Relaxed structures: Y4C2Te

In Y4C2Te, one Te atom in 4 was replaced by P, Se or I. All runs used one cell of 28 atoms, in which the atoms and the lattice relaxed.

Y4C2Te (P21/m), relaxed in HSE06:
{"group": "P2_1/m", "cell": {"a": 3.806, "b": 12.801, "c": 6.466, "beta": 107.11}, "sites": [["C", "4f", 0.3646, 0.0586, 0.7292], ["Te", "2e", 0.1098, 0.25, 0.2195], ["Y", "2a", 0, 0, 0], ["Y", "2e", 0.4164, 0.25, 0.8327], ["Y", "4f", 0.2571, 0.6021, 0.5144]]}

P substituting for Te in Y4C2Te (P21/m), 1 in 4, relaxed in r2SCAN:
28
Lattice="1.9059 6.1473 0 -7.6237 0.0001 0 3.8119 0 12.6666" pbc="T T T"
Y 1.895 6.12 0.032
Y -1.899 6.14 0.066
C -3.809 4.481 0.773
C 0.004 4.483 0.787
Y -5.654 2.935 1.377
Y -1.974 2.912 1.375
P -3.814 1.35 3.167
Te 0 1.336 3.167
Y -3.708 5.281 3.167
Y -0.101 5.262 3.167
Y -1.974 2.912 4.958
Y 1.97 2.935 4.956
C 0.004 4.483 5.546
C -3.809 4.481 5.561
Y -1.899 6.14 6.267
Y 1.895 6.12 6.301
C -1.912 1.664 7.046
C 1.915 1.672 7.036
Y -3.813 3.17 7.615
Y 0 3.164 7.573
Y -1.905 1.029 9.506
Y 1.906 1.029 9.494
Te -1.907 4.793 9.506
Te 1.905 4.793 9.493
Y -0.001 3.17 11.385
Y 3.811 3.164 11.427
C -1.896 1.672 11.964
C 1.9 1.664 11.954

P substituting for Te in Y4C2Te (P21/m), 1 in 4, relaxed in PBEsol:
28
Lattice="1.8831 6.0693 0 -7.5329 0.0002 0 3.7664 -0.0001 12.4829" pbc="T T T"
Y 1.879 6.047 0.026
Y -1.878 6.066 0.06
C -3.764 4.428 0.77
C -0.001 4.42 0.789
Y -5.588 2.89 1.366
Y -1.949 2.864 1.358
P -3.766 1.322 3.121
Te -0.002 1.308 3.121
Y -3.663 5.222 3.121
Y -0.1 5.201 3.121
Y -1.949 2.864 4.884
Y 1.945 2.889 4.875
C -3.764 4.428 5.471
C -0.001 4.42 5.452
Y 1.879 6.047 6.215
Y -1.878 6.066 6.181
C 1.889 1.647 6.948
C -1.889 1.641 6.958
Y -3.77 3.142 7.51
Y 0.002 3.138 7.471
Y -1.883 1.006 9.367
Y 1.883 1.006 9.357
Te -1.884 4.74 9.365
Te 1.882 4.74 9.359
Y -0.003 3.142 11.215
Y 3.768 3.138 11.254
C -1.877 1.647 11.776
C 1.878 1.641 11.766

P substituting for Te in Y4C2Te (P21/m), 1 in 4, relaxed in HSE06:
28
Lattice="1.8997 6.1284 0 -7.5992 0.0001 0 3.7996 0 12.6658" pbc="T T T"
Y 1.885 6.099 0.034
Y -1.894 6.121 0.064
C -3.797 4.465 0.777
C 0.01 4.47 0.79
Y -5.637 2.927 1.37
Y -1.967 2.905 1.373
Te 0.002 1.336 3.166
P -3.804 1.358 3.166
Y -3.693 5.266 3.166
Y -0.105 5.252 3.166
Y -1.967 2.905 4.96
Y 1.962 2.927 4.963
C 0.01 4.47 5.542
C -3.797 4.465 5.556
Y -1.894 6.121 6.269
Y 1.885 6.099 6.299
C -1.905 1.66 7.045
C 1.911 1.667 7.037
Y -3.8 3.159 7.612
Y -0.002 3.151 7.569
Y -1.899 1.024 9.506
Y 1.901 1.024 9.493
Te -1.901 4.773 9.508
Te 1.899 4.773 9.491
Y -0.001 3.159 11.387
Y 3.798 3.151 11.43
C -1.889 1.668 11.962
C 1.894 1.66 11.954

Se substituting for Te in Y4C2Te (P21/m), 1 in 4, relaxed in r2SCAN:
28
Lattice="1.8994 6.1747 0 -7.6016 0.0013 0 3.8008 -0.0006 12.7329" pbc="T T T"
Y -1.895 6.164 0.003
Y 1.893 6.164 0.018
C -3.798 4.505 0.78
C -0.003 4.499 0.773
Y -5.669 2.983 1.35
Y -1.935 2.971 1.344
Se -3.797 1.342 3.183
Te -0.005 1.355 3.183
Y -0.057 5.204 3.183
Y -3.741 5.251 3.183
Y -1.935 2.971 5.022
Y 1.933 2.982 5.017
C -3.798 4.505 5.587
C -0.003 4.499 5.593
Y 1.893 6.164 6.348
Y -1.895 6.164 6.364
C -1.908 1.664 7.089
C 1.906 1.671 7.082
Y 0.001 3.174 7.64
Y -3.803 3.177 7.661
Y 1.9 1.036 9.546
Te -1.901 4.818 9.549
Y -1.901 1.037 9.553
Te 1.9 4.817 9.55
Y -0.002 3.176 11.438
Y 3.802 3.173 11.459
C -1.894 1.672 12.017
C 1.893 1.664 12.01

Se substituting for Te in Y4C2Te (P21/m), 1 in 4, relaxed in PBEsol:
28
Lattice="1.8777 6.0944 0 -7.5144 0.0012 0 3.7572 -0.0006 12.5398" pbc="T T T"
Y -1.875 6.086 0.005
Y 1.875 6.085 0.016
C -3.754 4.446 0.779
C -0.004 4.433 0.778
Y -5.602 2.93 1.337
Y -1.915 2.915 1.33
Se -3.752 1.313 3.135
Te -0.006 1.325 3.135
Y -3.696 5.197 3.135
Y -0.06 5.153 3.135
Y -1.915 2.915 4.94
Y 1.912 2.929 4.933
C -3.754 4.446 5.491
C -0.004 4.433 5.492
Y -1.875 6.086 6.265
Y 1.875 6.085 6.254
C -1.885 1.646 6.996
C 1.884 1.651 6.988
Y 0.001 3.149 7.53
Y -3.76 3.152 7.55
Y -1.879 1.01 9.409
Y 1.879 1.01 9.401
Te -1.879 4.765 9.404
Te 1.878 4.764 9.405
Y 3.758 3.148 11.279
Y -0.003 3.151 11.26
C 1.872 1.645 11.814
C -1.874 1.652 11.822

Se substituting for Te in Y4C2Te (P21/m), 1 in 4, relaxed in HSE06:
28
Lattice="1.8929 6.16 0 -7.5766 0.0015 0 3.7883 -0.0007 12.7311" pbc="T T T"
Y 1.886 6.149 0.019
Y -1.887 6.15 0.002
C -3.787 4.495 0.781
C -0.003 4.488 0.775
Y -5.651 2.978 1.344
Y -1.927 2.968 1.341
Se -3.786 1.345 3.183
Te -0.004 1.356 3.183
Y -3.728 5.235 3.183
Y -0.059 5.192 3.183
Y -1.927 2.968 5.025
Y 1.925 2.977 5.022
C -3.787 4.495 5.585
C -0.003 4.488 5.591
Y 1.886 6.149 6.347
Y -1.887 6.15 6.364
C -1.903 1.66 7.089
C 1.9 1.669 7.083
Y 0.001 3.164 7.638
Y -3.79 3.167 7.658
Y 1.894 1.033 9.544
Te -1.895 4.801 9.548
Te 1.893 4.801 9.549
Y -1.895 1.034 9.553
Y -0.002 3.166 11.438
Y 3.789 3.163 11.459
C -1.888 1.67 12.014
C 1.885 1.66 12.008

I substituting for Te in Y4C2Te (P21/m), 1 in 4, relaxed in r2SCAN:
28
Lattice="1.9025 6.2157 0 -7.6109 0.0003 0 3.8054 -0.0001 12.8654" pbc="T T T"
C 0.001 4.529 0.741
C -3.806 4.526 0.762
Y -5.724 3.045 1.291
Y -1.887 3.06 1.293
I -3.798 1.35 3.216
Te -0.008 1.376 3.216
Y 0.028 5.108 3.216
Y -3.834 5.155 3.216
Y 1.887 3.044 5.142
Y -1.887 3.06 5.14
C -3.806 4.526 5.671
C 0.001 4.529 5.692
Y -0.002 0.017 6.446
Y -3.804 0 6.508
C -1.904 1.668 7.191
C 1.904 1.666 7.193
Y -3.806 3.195 7.753
Y 0 3.195 7.765
Y -1.903 1.043 9.648
Te -1.903 4.857 9.643
Y 1.903 1.042 9.65
Te 1.903 4.857 9.655
Y -0.001 3.195 11.545
Y 3.806 3.195 11.533
C -1.902 1.666 12.105
C 1.901 1.668 12.107
Y 0.002 -0.001 12.79
Y 3.803 0.017 12.852

I substituting for Te in Y4C2Te (P21/m), 1 in 4, relaxed in PBEsol:
28
Lattice="1.8798 6.1277 0 -7.5209 0.0005 0 3.7604 -0.0003 12.6711" pbc="T T T"
C 0 4.462 0.744
C -3.761 4.461 0.763
Y -5.653 2.98 1.28
Y -1.868 2.991 1.281
I -3.754 1.323 3.168
Te -0.008 1.349 3.168
Y -3.786 5.103 3.168
Y 0.024 5.058 3.168
Y -1.868 2.991 5.054
Y 1.868 2.979 5.055
C -3.761 4.461 5.572
C 0 4.462 5.592
Y -0.001 0.012 6.344
Y -1.879 6.125 6.396
C 1.881 1.649 7.097
C -1.882 1.651 7.096
Y -3.761 3.168 7.638
Y 0 3.167 7.649
Y -1.88 1.015 9.502
Y 1.88 1.015 9.504
Te -1.88 4.798 9.5
Te 1.88 4.798 9.507
Y 0 3.168 11.369
Y 3.76 3.167 11.358
C -1.879 1.649 11.909
C 1.878 1.651 11.911
Y 1.882 6.124 12.61
Y 3.76 0.012 12.662

I substituting for Te in Y4C2Te (P21/m), 1 in 4, relaxed in HSE06:
28
Lattice="1.8962 6.2022 0 -7.5849 0.0001 0 3.7925 -0.0001 12.8659" pbc="T T T"
C 0.001 4.52 0.739
C -3.793 4.516 0.759
Y -5.704 3.043 1.289
Y -1.88 3.06 1.292
I -3.784 1.352 3.216
Te -0.007 1.378 3.216
Y -3.82 5.136 3.216
Y 0.028 5.092 3.216
Y 1.88 3.043 5.144
Y -1.88 3.06 5.141
C -3.793 4.516 5.674
C 0.001 4.52 5.693
Y -0.002 0.018 6.45
Y -3.791 0.001 6.512
C -1.898 1.662 7.193
C 1.897 1.66 7.195
Y -3.793 3.185 7.751
Y 0.001 3.186 7.764
Y -1.896 1.041 9.648
Te -1.896 4.842 9.643
Y 1.896 1.041 9.651
Te 1.896 4.842 9.656
Y -0.001 3.185 11.547
Y 3.793 3.186 11.535
C -1.895 1.66 12.103
C 1.895 1.662 12.105
Y 0.002 0.001 12.787
Y 3.79 0.018 12.849
